Computed properties of Bi2N (I41/amd)

Bi2N was modelled from Sc2N (I41/amd) by replacing Sc by Bi.

We optimised the atoms and lattice with plane-wave r2SCAN in our DFT code, keeping the symmetry. For comparison we relaxed it with the hybrid HSE06 (our DFT code), PBEsol (our DFT code) and the machine-learned potential PET-OMat-S.

Computing times, on virtual CPUs of a shared Intel Xeon server
Method | k-points | One run
r2SCAN (our DFT code) | 12×12×12 | 2.7 min on 2 CPUs
PBEsol (our DFT code) | 12×12×12 | 94 s on 2 CPUs
r2SCAN+rVV10 (VASP) | 12×12×12 | not given
HSE06 (our DFT code) | 10×10×10 | 1.8 min on 16 CPUs
PET-OMat-S | n/a | under 1 s on 1 CPU
One run is the wall time to compute the 6-atom cell from scratch, at fixed geometry with those k-points, plus any analysis of its bands, orbitals and charges, which differs between methods.

A machine-learned potential finds that this structure, once disturbed, distorts and gains at least 79 meV per atom. HSE06 tends to make a metal's bands too wide and its moments too large, so a GGA is often nearer to measurement. The density of states is a broadened average over interpolated bands, and can be 20% or more from the value at the Fermi level itself.

Tetragonal, I41/amd (No. 141, origin choice 1), with a = 5.142 Å, c = 9.723 Å
N 4b (0, 0, 1/2)
Bi 8e (0, 0, 0.241)

Property | r2SCAN | HSE06 | PBEsol | PET-OMat-S
Formation energy (eV/atom) | 0.726 | 0.831 | 0.557 | 0.632
Volume per atom (Å³) | 21.43 | 21.11 | 20.91 | 21.82
Density of states at E_F (states/eV per atom) | 0.34 | 0.31 | 0.36 | n/a
Highest phonon at Γ (cm⁻¹) | 132 | 135 | 141 | 189

It has no band gap in r2SCAN, and the states at the Fermi level are mainly Bi p. It has none in HSE06 either.

At 0 K, r2SCAN finds it unstable, with imaginary vibration at the zone centre (down to 208i cm⁻¹). In r2SCAN it is unstable against its elements.